Relaxed structures: Ga3AlAs2Sb2

In Ga3AlAs2Sb2, every Sb atom was replaced by P or Bi. Each began in the structure of Ga3AlAs2Sb2, and the atoms and the lattice relaxed within its symmetry.

Ga3AlAs2Sb2 (Cm), relaxed in PBEsol (our DFT code):
{"group": "Cm", "cell": {"a": 13.802, "b": 4.171, "c": 7.227, "beta": 100.03}, "sites": [["Al", "2a", 0.2557, 0, 0.7344], ["As", "2a", 0.0636, 0.5, 0.1943], ["As", "2a", 0.3102, 0, 0.429], ["Ga", "2a", 0.0082, 0, 0.0175], ["Ga", "2a", 0.2449, 0.5, 0.2625], ["Ga", "2a", 0.4917, 0, 0.4843], ["Sb", "2a", 0.0608, 0, 0.683], ["Sb", "2a", 0.3149, 0.5, 0.945]]}

Ga3AlAs2Sb2 (Cm), relaxed in PBE (VASP):
{"group": "Cm", "cell": {"a": 14.015, "b": 4.236, "c": 7.335, "beta": 100.02}, "sites": [["Al", "2a", 0.2556, 0, 0.7344], ["As", "2a", 0.0634, 0.5, 0.1943], ["As", "2a", 0.3102, 0, 0.4304], ["Ga", "2a", 0.0078, 0, 0.0169], ["Ga", "2a", 0.245, 0.5, 0.2621], ["Ga", "2a", 0.4921, 0, 0.4852], ["Sb", "2a", 0.0615, 0, 0.6833], ["Sb", "2a", 0.3145, 0.5, 0.9434]]}

Ga3AlAs2Sb2 (Cm), relaxed in r2SCAN (our DFT code):
{"group": "Cm", "cell": {"a": 13.84, "b": 4.182, "c": 7.244, "beta": 100.02}, "sites": [["Al", "2a", 0.2555, 0, 0.7345], ["As", "2a", 0.0638, 0.5, 0.1944], ["As", "2a", 0.3101, 0, 0.4297], ["Ga", "2a", 0.0081, 0, 0.0175], ["Ga", "2a", 0.245, 0.5, 0.2622], ["Ga", "2a", 0.4917, 0, 0.4843], ["Sb", "2a", 0.0609, 0, 0.6829], ["Sb", "2a", 0.3149, 0.5, 0.9444]]}

Ga3AlAs2P2 (Cm), relaxed in PBEsol (our DFT code):
{"group": "Cm", "cell": {"a": 13.022, "b": 3.93, "c": 6.801, "beta": 100.08}, "sites": [["Al", "2a", 0.2475, 0, 0.7572], ["As", "2a", 0.0623, 0.5, 0.1853], ["As", "2a", 0.3134, 0, 0.4405], ["Ga", "2a", 0.0037, 0.5, 0.5079], ["Ga", "2a", 0.2529, 0.5, 0.2428], ["Ga", "2a", 0.4961, 0.5, 0.9922], ["P", "2a", 0.0626, 0, 0.6902], ["P", "2a", 0.3115, 0.5, 0.934]]}

Ga3AlAs2P2 (Cm), relaxed in PBE+D4 (CP2K):
{"group": "Cm", "cell": {"a": 13.045, "b": 3.935, "c": 6.817, "beta": 100.11}, "sites": [["Al", "2a", 0.2474, 0, 0.7604], ["As", "2a", 0.0619, 0.5, 0.1825], ["As", "2a", 0.3134, 0, 0.4451], ["Ga", "2a", 0.0041, 0.5, 0.5052], ["Ga", "2a", 0.253, 0.5, 0.2458], ["Ga", "2a", 0.4957, 0.5, 0.9877], ["P", "2a", 0.0637, 0, 0.688], ["P", "2a", 0.3108, 0.5, 0.9353]]}

Ga3AlAs2Bi2 (Cm), relaxed in PBEsol (our DFT code):
{"group": "Cm", "cell": {"a": 14.011, "b": 4.236, "c": 7.368, "beta": 99.97}, "sites": [["Al", "2a", 0.2583, 0, 0.7272], ["As", "2a", 0.0638, 0.5, 0.1975], ["As", "2a", 0.3094, 0, 0.425], ["Bi", "2a", 0.0608, 0, 0.6829], ["Bi", "2a", 0.315, 0.5, 0.9467], ["Ga", "2a", 0.0111, 0, 0.025], ["Ga", "2a", 0.2426, 0.5, 0.2674], ["Ga", "2a", 0.4888, 0, 0.4784]]}

Ga3AlAs2Bi2 (Cm), relaxed in PBE (VASP):
{"group": "Cm", "cell": {"a": 14.236, "b": 4.306, "c": 7.488, "beta": 99.96}, "sites": [["Al", "2a", 0.2582, 0, 0.7271], ["As", "2a", 0.0636, 0.5, 0.1974], ["As", "2a", 0.3095, 0, 0.4267], ["Bi", "2a", 0.0616, 0, 0.6832], ["Bi", "2a", 0.3145, 0.5, 0.9448], ["Ga", "2a", 0.0106, 0, 0.0245], ["Ga", "2a", 0.2426, 0.5, 0.267], ["Ga", "2a", 0.4893, 0, 0.4792]]}

Ga3AlAs2Bi2 (Cm), relaxed in r2SCAN (our DFT code):
{"group": "Cm", "cell": {"a": 14.05, "b": 4.246, "c": 7.382, "beta": 99.95}, "sites": [["Al", "2a", 0.258, 0, 0.7276], ["As", "2a", 0.064, 0.5, 0.1976], ["As", "2a", 0.3094, 0, 0.426], ["Bi", "2a", 0.0609, 0, 0.6827], ["Bi", "2a", 0.3152, 0.5, 0.9459], ["Ga", "2a", 0.0109, 0, 0.0249], ["Ga", "2a", 0.2429, 0.5, 0.2667], ["Ga", "2a", 0.4888, 0, 0.4786]]}

Ga3AlAs2Bi2 (Cm), relaxed in PBE+D4 (CP2K):
{"group": "Cm", "cell": {"a": 14.078, "b": 4.261, "c": 7.393, "beta": 100.01}, "sites": [["Al", "2a", 0.2591, 0, 0.7284], ["As", "2a", 0.0631, 0.5, 0.1964], ["As", "2a", 0.309, 0, 0.4267], ["Bi", "2a", 0.0621, 0, 0.681], ["Bi", "2a", 0.315, 0.5, 0.9472], ["Ga", "2a", 0.0117, 0, 0.0222], ["Ga", "2a", 0.2418, 0.5, 0.2697], ["Ga", "2a", 0.4882, 0, 0.4784]]}

Ga3AlAs2Bi2 (Cm), held on the lattice of Ga3AlAs2Sb2, relaxed in PBEsol (our DFT code):
{"group": "Cm", "cell": {"a": 13.802, "b": 4.171, "c": 7.227, "beta": 100.03}, "sites": [["Al", "2a", 0.2586, 0, 0.7273], ["As", "2a", 0.0637, 0.5, 0.1973], ["As", "2a", 0.3093, 0, 0.4235], ["Bi", "2a", 0.0611, 0, 0.6829], ["Bi", "2a", 0.3153, 0.5, 0.9475], ["Ga", "2a", 0.0115, 0, 0.0253], ["Ga", "2a", 0.2422, 0.5, 0.2678], ["Ga", "2a", 0.4883, 0, 0.4784]]}

Ga3AlAs2Bi2 (Cm), held on the lattice of Ga3AlAs2Sb2, relaxed in r2SCAN (our DFT code):
{"group": "Cm", "cell": {"a": 13.84, "b": 4.182, "c": 7.244, "beta": 100.02}, "sites": [["Al", "2a", 0.2581, 0, 0.7276], ["As", "2a", 0.064, 0.5, 0.1974], ["As", "2a", 0.3092, 0, 0.4248], ["Bi", "2a", 0.0611, 0, 0.6828], ["Bi", "2a", 0.3154, 0.5, 0.9466], ["Ga", "2a", 0.0113, 0, 0.0252], ["Ga", "2a", 0.2426, 0.5, 0.2671], ["Ga", "2a", 0.4884, 0, 0.4784]]}
